Crystal record: YNbNi2Sn2 (R3m)

The starting structure is that of ZrNiSn (F-43m), with Zr replaced by equal parts of Y and Nb in one ordered arrangement.

How was it computed?
VASP relaxed the cell in r2SCAN, with PBE PAW potentials (Ni, Y_sv, Nb_sv, Sn_d), a 500 eV cutoff, Gaussian smearing of 0.02 eV. That geometry also served for G0W0@PBE (VASP). A copy was also relaxed with PBEsol (VASP).

Computing times, on virtual CPUs of a shared Intel Xeon server
Method | k-points | One run
r2SCAN (VASP) | 7×7×7 | not given
r2SCAN (GPAW) | 7×7×7 | 7.2 min on 8 CPUs
PBEsol (VASP) | 7×7×7 | not given
LAK (VASP) | 7×7×7 | not given
G0W0@PBE (VASP) | 3×3×3 | not given
One run is the wall time to compute the 6-atom cell from scratch, at fixed geometry with those k-points, plus any analysis of its bands, orbitals and charges, which differs between methods.

The G0W0@PBE k-mesh misses a band edge, which was reached by a step of 0.29 eV along the r2SCAN bands. The properties listed below are for a state with no moment on Ni. A review of the runs doubts the band gap from G0W0@PBE (VASP), as the step to a band edge, which was taken from another method's bands, may not hold here.

Where are the atoms?
The crystal is trigonal (R3m). Its primitive cell in JSON:
{"lattice_angstrom": [[2.1614, 3.7436, 0.0], [-2.1614, 3.7436, 0.0], [2.1614, 1.2479, 7.2235]], "species": ["Ni", "Ni", "Y", "Nb", "Sn", "Sn"], "fractional": [[0.2613, 0.8694, 0.6081], [0.2306, 0.3847, 0.154], [0.9999, 0.0, 0.0001], [0.0045, 0.4977, 0.4932], [0.5107, 0.2447, 0.734], [0.493, 0.7535, 0.2605]]}

What does the calculation predict?
Property | r2SCAN | G0W0@PBE | PBEsol
Band gap (eV) | 0.48 | 0.75 | 0.40
Formation energy (eV/atom) | −0.573 | n/a | −0.567
Volume per atom (Å³) | 19.48 | n/a | 18.99
Harmonic-mean electron mass (m_e) | 0.519 | n/a | 0.511

In r2SCAN the gap is indirect; the valence edge is mainly Nb d, Y d and Ni d; the conduction edge is mainly Ni d.

What is known of its stability?
At 0 K, the machine-learned potential MACE-MPA-0 finds no imaginary vibration in a supercell of 24 atoms.